Relaxed structures: Sn3Ge3N8

Biaxial strain was applied to Sn3Ge3N8 in the (001) plane. Positive strain is tensile. Indices refer to the conventional cell of the ordered crystal (Pm). On the hexagonal axes of the simpler crystal in which Ge and Sn aren't told apart, (001) is of the type {10-10}. The atoms and the rest of the lattice relaxed, so that the only stress is the imposed one.

Sn3Ge3N8 (Pm), +1% biaxial strain in the (001) plane, relaxed in PBEsol (VASP):
{"group": "Pm", "cell": {"a": 8.351, "b": 3.274, "c": 8.421, "beta": 119.05}, "sites": [["Ge", "1a", 0.6023, 0, 0.7718], ["Ge", "1b", 0.4099, 0.5, 0.2455], ["Ge", "1b", 0.7484, 0.5, 0.1569], ["N", "1a", 0.3524, 0, 0.6735], ["N", "1a", 0.3547, 0, 0.3204], ["N", "1a", 0.6752, 0, 0.0218], ["N", "1a", 0.9908, 0, 0.6377], ["N", "1b", 0.0003, 0.5, 0.2973], ["N", "1b", 0.2812, 0.5, 0.9969], ["N", "1b", 0.6545, 0.5, 0.3141], ["N", "1b", 0.6851, 0.5, 0.7234], ["Sn", "1a", 0.1585, 0, 0.4053], ["Sn", "1a", 0.2552, 0, 0.8508], ["Sn", "1b", 0.8316, 0.5, 0.5848]]}

Sn3Ge3N8 (Pm), +2% biaxial strain in the (001) plane, relaxed in PBEsol (VASP):
{"group": "Pm", "cell": {"a": 8.392, "b": 3.306, "c": 8.434, "beta": 119.52}, "sites": [["Ge", "1a", 0.7707, 0, 0.5985], ["Ge", "1b", 0.1585, 0.5, 0.7492], ["Ge", "1b", 0.2454, 0.5, 0.4138], ["N", "1a", 0.0235, 0, 0.6768], ["N", "1a", 0.3165, 0, 0.3553], ["N", "1a", 0.6449, 0, 0.987], ["N", "1a", 0.6705, 0, 0.3496], ["N", "1b", 0.2982, 0.5, 0.0012], ["N", "1b", 0.317, 0.5, 0.6571], ["N", "1b", 0.7213, 0.5, 0.6786], ["N", "1b", 0.9954, 0.5, 0.2872], ["Sn", "1a", 0.3985, 0, 0.1595], ["Sn", "1a", 0.8488, 0, 0.2543], ["Sn", "1b", 0.5911, 0.5, 0.832]]}

Sn3Ge3N8 (Pm), +3% biaxial strain in the (001) plane, relaxed in PBEsol (VASP):
{"group": "Pm", "cell": {"a": 8.356, "b": 3.339, "c": 8.444, "beta": 119.08}, "sites": [["Ge", "1a", 0.8251, 0, 0.5945], ["Ge", "1b", 0.1722, 0.5, 0.4176], ["Ge", "1b", 0.5905, 0.5, 0.7503], ["N", "1a", 0.0434, 0, 0.356], ["N", "1a", 0.3297, 0, 0.9833], ["N", "1a", 0.6537, 0, 0.6787], ["N", "1a", 0.6793, 0, 0.3467], ["N", "1b", 0.2998, 0.5, 0.2936], ["N", "1b", 0.3401, 0.5, 0.6598], ["N", "1b", 0.7035, 0.5, 0.0022], ["N", "1b", 0.9532, 0.5, 0.672], ["Sn", "1a", 0.4063, 0, 0.2531], ["Sn", "1a", 0.7685, 0, 0.1602], ["Sn", "1b", 0.2346, 0.5, 0.832]]}

Sn3Ge3N8 (Pm), +3% biaxial strain in the (001) plane, other dimensions held, relaxed in PBEsol (VASP):
{"group": "Pm", "cell": {"a": 8.508, "b": 3.339, "c": 8.516, "beta": 119.31}, "sites": [["Ge", "1a", 0.7746, 0, 0.5965], ["Ge", "1b", 0.162, 0.5, 0.7549], ["Ge", "1b", 0.2386, 0.5, 0.4145], ["N", "1a", 0.0273, 0, 0.6862], ["N", "1a", 0.3071, 0, 0.3528], ["N", "1a", 0.6536, 0, 0.9784], ["N", "1a", 0.6705, 0, 0.3475], ["N", "1b", 0.3074, 0.5, 0.006], ["N", "1b", 0.3167, 0.5, 0.6585], ["N", "1b", 0.7192, 0.5, 0.671], ["N", "1b", 0.9916, 0.5, 0.2972], ["Sn", "1a", 0.3981, 0, 0.1653], ["Sn", "1a", 0.843, 0, 0.2465], ["Sn", "1b", 0.5905, 0.5, 0.8247]]}
